Relaxed structures: Li4Ca2MgSi2N6

In Li4Ca2MgSi2N6, one Li atom in 12 was replaced by Pt or Pb. All runs used one cell of 45 atoms, in which the atoms and the lattice relaxed.

Li4Ca2MgSi2N6 (C2/m), relaxed in HSE06:
{"group": "C2/m", "cell": {"a": 5.87, "b": 9.76, "c": 5.589, "beta": 94.9}, "sites": [["Ca", "4g", 0, 0.3221, 0], ["Li", "8j", 0.161, 0.1713, 0.624], ["Mg", "2a", 0, 0, 0], ["N", "4i", 0.1217, 0.5, 0.3128], ["N", "8j", 0.1777, 0.1441, 0.2522], ["Si", "4i", 0.1786, 0.5, 0.6324]]}

Li4Ca2MgSi2N6 (C2/m), relaxed in PBEsol:
{"group": "C2/m", "cell": {"a": 5.859, "b": 9.741, "c": 5.585, "beta": 94.57}, "sites": [["Ca", "4g", 0, 0.3223, 0], ["Li", "8j", 0.1605, 0.1714, 0.6257], ["Mg", "2a", 0, 0, 0], ["N", "4i", 0.1233, 0.5, 0.311], ["N", "8j", 0.1773, 0.1452, 0.2515], ["Si", "4i", 0.1789, 0.5, 0.6329]]}

Pt substituting for Li in Li4Ca2MgSi2N6 (C2/m), 1 in 12, spin-polarized, relaxed in HSE06:
45
Lattice="-2.4498 -4.9172 -5.6388 -2.4287 4.8693 -5.6063 6.5487 -0.0059 -5.7272" pbc="T T T"
Mg 1.268 -0.036 -16.432
Si -0.49 -0.023 -13.466
Li 2.298 -1.64 -13.438
Li 2.371 1.635 -13.437
N -2.244 -0.166 -13.245
N 0.258 -1.417 -12.781
N 0.202 1.398 -12.77
N 2.977 -3.47 -12.674
Mg 1.163 -0.026 -11.357
Ca 1.096 3.093 -11.378
Ca 1.112 -3.05 -11.296
N 2.138 -1.392 -10.004
N 2.044 1.41 -9.964
N -3.953 -1.425 -9.739
N -1.371 -0.034 -9.501
N 4.627 0.064 -9.535
Si 2.843 0.013 -9.325
Li 0.003 1.552 -9.308
Si -3.136 0.005 -9.158
Li 2.987 -3.003 -9.144
Li 2.939 3.039 -9.138
Li -0.577 -2.083 -8.839
Li -0.984 3.094 -7.958
Li 1.609 -1.588 -7.931
Si 4.688 0.055 -7.76
Li 1.719 1.663 -7.794
Si -1.138 0.041 -7.718
N 2.925 -0.006 -7.518
N -2.916 0.03 -7.368
N 5.568 -1.298 -7.078
N -0.324 1.452 -7.124
N -0.318 -1.325 -7.04
Mg 0.716 0.019 -5.803
Ca 0.51 -3.135 -5.742
Ca -2.369 -1.766 -5.679
Ca 0.587 3.214 -5.686
Ca -2.354 1.787 -5.617
N 1.6 1.368 -4.456
N 1.604 -1.438 -4.368
N -1.538 -3.435 -4.094
N 4.247 0.016 -4.02
Si 2.38 -0.008 -3.753
Li -0.614 -1.544 -3.485
Li -0.585 1.689 -3.465
Pt 0.726 0.565 -1.647

Pt substituting for Li in Li4Ca2MgSi2N6 (C2/m), 1 in 12, spin-polarized, relaxed in PBEsol:
45
Lattice="-2.4645 -4.8993 -5.6388 -2.4486 4.8601 -5.6114 6.4874 -0.0064 -5.683" pbc="T T T"
Mg 1.211 -0.045 -16.478
Li 2.207 -1.611 -13.39
Si -0.549 -0.014 -13.439
Li 2.263 1.618 -13.385
N -2.301 -0.173 -13.197
N 2.905 -3.422 -12.658
N 0.187 -1.42 -12.744
N 0.142 1.415 -12.736
Ca 1.057 -3.062 -11.287
Mg 1.018 -0.029 -11.255
Ca 1.037 3.097 -11.341
N 2.046 -1.407 -9.948
N 1.976 1.414 -9.917
N -3.982 -1.429 -9.778
N -1.38 -0.031 -9.52
N 4.576 0.046 -9.523
Si 2.781 0.004 -9.28
Si -3.167 0.003 -9.182
Li -0.066 1.627 -9.246
Li 2.926 -3.026 -9.138
Li 2.885 3.044 -9.12
Li -0.509 -2.021 -8.9
Li 1.603 -1.609 -7.862
Li -1.149 3.147 -7.854
Li 1.675 1.65 -7.755
Si -1.177 0.037 -7.723
Si 4.67 0.04 -7.733
N 2.893 -0.012 -7.47
N -2.95 0.017 -7.383
Pt -1.683 -4.136 -7.331
N 5.522 -1.342 -7.051
N -0.372 1.447 -7.098
N -0.347 -1.336 -7.033
Ca 0.487 -3.141 -5.719
Ca -2.402 -1.748 -5.679
Mg 0.641 0.013 -5.743
Ca 0.548 3.195 -5.684
Ca -2.399 1.753 -5.618
N 1.566 1.376 -4.449
N 1.541 -1.441 -4.33
N -1.548 -3.42 -4.112
N 4.213 0.01 -4
Si 2.336 -0.01 -3.712
Li -0.63 -1.58 -3.513
Li -0.596 1.714 -3.496

Pt substituting for Li in Li4Ca2MgSi2N6 (C2/m), 1 in 12, spin-polarized, relaxed in r2SCAN:
45
Lattice="-2.4546 -4.9207 -5.6472 -2.432 4.8736 -5.6159 6.5521 -0.0042 -5.7331" pbc="T T T"
Mg 1.276 -0.037 -16.477
Li 2.294 -1.634 -13.453
Si -0.49 -0.02 -13.485
Li 2.361 1.631 -13.448
N -2.245 -0.166 -13.263
N 0.254 -1.417 -12.797
N 0.201 1.403 -12.787
N 2.968 -3.465 -12.694
Mg 1.138 -0.027 -11.353
Ca 1.093 3.098 -11.389
Ca 1.109 -3.056 -11.315
N 2.13 -1.395 -10.011
N 2.04 1.412 -9.972
N -3.959 -1.429 -9.761
N -1.37 -0.032 -9.52
N 4.629 0.06 -9.549
Si 2.841 0.011 -9.335
Li -0.01 1.574 -9.311
Li 2.986 -3.015 -9.164
Si -3.141 0.003 -9.177
Li 2.941 3.049 -9.155
Li -0.559 -2.073 -8.868
Li 1.62 -1.598 -7.933
Li -1.017 3.118 -7.947
Si 4.695 0.053 -7.77
Li 1.721 1.667 -7.804
Si -1.143 0.042 -7.732
N 2.928 -0.007 -7.524
N -2.92 0.024 -7.383
N -0.316 -1.324 -7.053
N 5.564 -1.312 -7.087
N -0.33 1.454 -7.133
Ca 0.505 -3.144 -5.752
Mg 0.713 0.019 -5.808
Ca -2.375 -1.767 -5.689
Ca 0.582 3.219 -5.698
Ca -2.362 1.777 -5.622
N 1.601 1.371 -4.468
N 1.597 -1.438 -4.369
N -1.543 -3.438 -4.098
N 4.255 0.015 -4.027
Si 2.379 -0.007 -3.755
Li -0.621 -1.556 -3.497
Li -0.576 1.69 -3.477
Pt 0.744 0.619 -1.654

Pb substituting for Li in Li4Ca2MgSi2N6 (C2/m), 1 in 12, spin-polarized, relaxed in HSE06:
45
Lattice="-2.3976 -4.8863 -5.5665 -2.4844 4.8737 -5.5181 7.0127 -0.0875 -5.846" pbc="T T T"
Li 2.663 1.574 -13.446
Li 2.652 -1.57 -13.301
Si -0.2 -0.13 -13.339
N -1.933 -0.258 -13.098
N 0.639 -1.478 -12.694
N 0.516 1.312 -12.695
Ca 1.463 -3.157 -11.3
Ca 4.547 -1.793 -11.263
Mg 1.462 -0.059 -11.304
Ca 1.416 2.989 -11.286
Mg 4.362 -4.924 -11.236
N 2.369 -1.47 -9.906
N 2.34 1.332 -9.893
N -4.029 -1.348 -9.681
N 4.901 -0.051 -9.516
N -1.325 -0.021 -9.417
Si 3.123 -0.063 -9.251
Li 3.253 -3.268 -9.222
Li 0.28 -1.569 -9.17
Li 0.152 1.537 -9.175
Li 3.297 3.113 -9.244
Si -3.129 0.01 -9.067
Pb -1.424 -3.293 -7.868
Li -0.834 3.137 -7.862
Li 2.128 -1.81 -7.839
Li 2.092 1.701 -7.834
Si 5.024 -0.085 -7.725
Si -1.08 0.001 -7.64
N 3.222 -0.116 -7.47
N -2.863 -0.018 -7.279
N 5.891 -1.465 -7.145
N -0.15 -1.373 -7.083
N -0.267 1.392 -7.003
N 5.68 1.36 -7.043
Mg 1.016 -0.067 -5.839
Ca 0.721 -3.212 -5.673
Ca -2.446 1.79 -5.624
Ca 0.681 3.03 -5.54
N 2.014 1.25 -4.486
N 1.898 -1.522 -4.4
N -1.454 -3.417 -4.094
N 4.573 -0.113 -4.059
Si 2.776 -0.152 -3.788
Li -0.713 -1.594 -3.311
Li -1.328 1.82 -3.262

Pb substituting for Li in Li4Ca2MgSi2N6 (C2/m), 1 in 12, spin-polarized, relaxed in PBEsol:
45
Lattice="-2.4328 -4.9037 -5.5962 -2.4851 4.8632 -5.5384 6.8732 -0.07 -5.7886" pbc="T T T"
Li 2.544 1.572 -13.422
Li 2.504 -1.602 -13.295
Si -0.322 -0.138 -13.35
N -2.067 -0.27 -13.12
N 0.494 -1.501 -12.684
N 0.389 1.312 -12.691
Ca 1.338 -3.165 -11.297
Mg 1.335 -0.065 -11.299
Ca 1.303 2.986 -11.29
Mg 4.171 -4.935 -11.185
Ca 4.391 -1.788 -11.233
N 2.246 -1.481 -9.902
N 2.22 1.34 -9.883
N -4.048 -1.396 -9.727
N 4.784 -0.06 -9.504
N -1.355 -0.034 -9.443
Li 3.15 -3.252 -9.199
Li 0.173 -1.57 -9.2
Si 2.998 -0.067 -9.234
Li 0.076 1.559 -9.175
Li 3.186 3.086 -9.211
Si -3.163 -0.018 -9.102
Pb -1.454 -3.287 -7.829
Li 1.965 -1.799 -7.807
Li 1.956 1.691 -7.789
Li -0.97 3.163 -7.814
Si 4.908 -0.09 -7.703
Si -1.118 0.001 -7.652
N 3.1 -0.121 -7.44
N -2.909 -0.035 -7.298
N 5.791 -1.469 -7.115
N -0.165 -1.361 -7.085
N -0.319 1.41 -7.007
N 5.558 1.368 -7.022
Mg 0.949 -0.06 -5.828
Ca 0.662 -3.218 -5.66
Ca -2.46 1.762 -5.636
Ca 0.632 3.04 -5.542
N 1.927 1.256 -4.484
N 1.797 -1.527 -4.374
N -1.496 -3.431 -4.114
N 4.501 -0.104 -4.037
Si 2.688 -0.15 -3.772
Li -0.679 -1.596 -3.383
Li -1.269 1.779 -3.316

Pb substituting for Li in Li4Ca2MgSi2N6 (C2/m), 1 in 12, spin-polarized, relaxed in r2SCAN:
45
Lattice="-2.411 -4.9077 -5.5863 -2.4849 4.8813 -5.5314 6.9739 -0.0829 -5.8377" pbc="T T T"
Li 2.635 1.571 -13.459
Si -0.241 -0.139 -13.362
Li 2.607 -1.591 -13.323
N -1.977 -0.271 -13.129
N 0.593 -1.491 -12.712
N 0.471 1.308 -12.713
Ca 1.425 -3.172 -11.316
Ca 4.503 -1.799 -11.273
Mg 1.422 -0.066 -11.321
Ca 1.382 2.992 -11.306
Mg 4.309 -4.944 -11.243
N 2.333 -1.477 -9.922
N 2.306 1.332 -9.907
N -4.034 -1.369 -9.712
N 4.869 -0.055 -9.527
N -1.334 -0.028 -9.437
Si 3.087 -0.068 -9.263
Li 3.224 -3.277 -9.228
Li 0.24 -1.575 -9.192
Li 0.126 1.546 -9.19
Li 3.263 3.113 -9.248
Si -3.141 -0.003 -9.092
Pb -1.434 -3.299 -7.859
Li -0.879 3.153 -7.856
Li 2.073 -1.81 -7.842
Li 2.05 1.697 -7.831
Si 4.991 -0.089 -7.733
Si -1.092 0.003 -7.654
N 3.187 -0.121 -7.476
N -2.879 -0.028 -7.297
N 5.865 -1.468 -7.149
N -0.149 -1.363 -7.094
N 5.643 1.361 -7.051
N -0.285 1.4 -7.015
Mg 0.994 -0.067 -5.842
Ca 0.703 -3.228 -5.684
Ca -2.451 1.782 -5.632
Ca 0.668 3.04 -5.547
N 1.989 1.246 -4.495
N 1.866 -1.529 -4.398
N -1.471 -3.437 -4.105
N 4.553 -0.113 -4.057
Si 2.749 -0.155 -3.79
Li -0.697 -1.598 -3.344
Li -1.3 1.808 -3.286
